Crystal record: Zr2MnIr2NiAl2 (Fmm2)

This crystal was derived from Zr2MnIr2CuAl2 (P-4m2) by rearranging the Cu and Ir atoms into a pattern of space group Fmm2, then replacing Cu by Ni.

We optimised the atoms and lattice with plane-wave r2SCAN in VASP, keeping the symmetry. For comparison we relaxed it with PBEsol (VASP), the machine-learned potential MACE-MPA-0 and GAM (VASP).

Computing times, on virtual CPUs of a shared Intel Xeon server
Method | k-points | One run
r2SCAN (VASP) | 5×5×5 | 3.5 min on 12 CPUs
PBEsol (VASP) | 5×5×5 | 2 min on 6 CPUs
GAM (VASP) | 5×5×5 | 2.8 min on 4 CPUs
MACE-MPA-0 | n/a | under 1 s on 1 CPU
One run is the wall time to compute the 16-atom cell from scratch, at fixed geometry with those k-points, plus any analysis of its bands, orbitals and charges, which differs between methods.

The properties listed below are for a state with no moment on Mn or Ni. The formation energy's elemental references include antiferromagnetic fcc Mn. GAM is a nonseparable gradient functional of the Minnesota family, made for molecules, including those with transition metals. The density of states is a broadened average over interpolated bands, and can be 20% or more from the value at the Fermi level itself.

The crystal is orthorhombic, Fmm2 (No. 42), with a = 8.609 Å, b = 8.740 Å, c = 12.689 Å. Its sites are Al 8d (0.251, 0, 0.1219), 8c (0, 0.245, 0.3786); Mn 8b (1/4, 1/4, 0.4994); Ni 4a (0, 0, 0.7376), 4a (0, 0, 0.0081); Ir 4a (0, 0, 0.2535), 4a (0, 0, 0.4981), 8b (1/4, 1/4, 0.2514); Zr 8d (0.264, 0, 0.3797), 8c (0, 0.249, 0.1203).

Formation energy (eV/atom): r2SCAN gives −0.713, PBEsol gives −0.685, MACE-MPA-0 gives −0.657, GAM gives −0.536
Volume per atom (Å³): r2SCAN gives 14.92, PBEsol gives 14.67, MACE-MPA-0 gives 15.33, GAM gives 15.07
Bulk modulus (GPa): MACE-MPA-0 gives 157
Density of states within 0.4 eV of E_F (states/eV per atom): r2SCAN gives 0.45, PBEsol gives 0.56, GAM gives 0.66

It has no band gap in r2SCAN.

At 0 K, MACE-MPA-0 finds no imaginary vibration in a supercell of 64 atoms.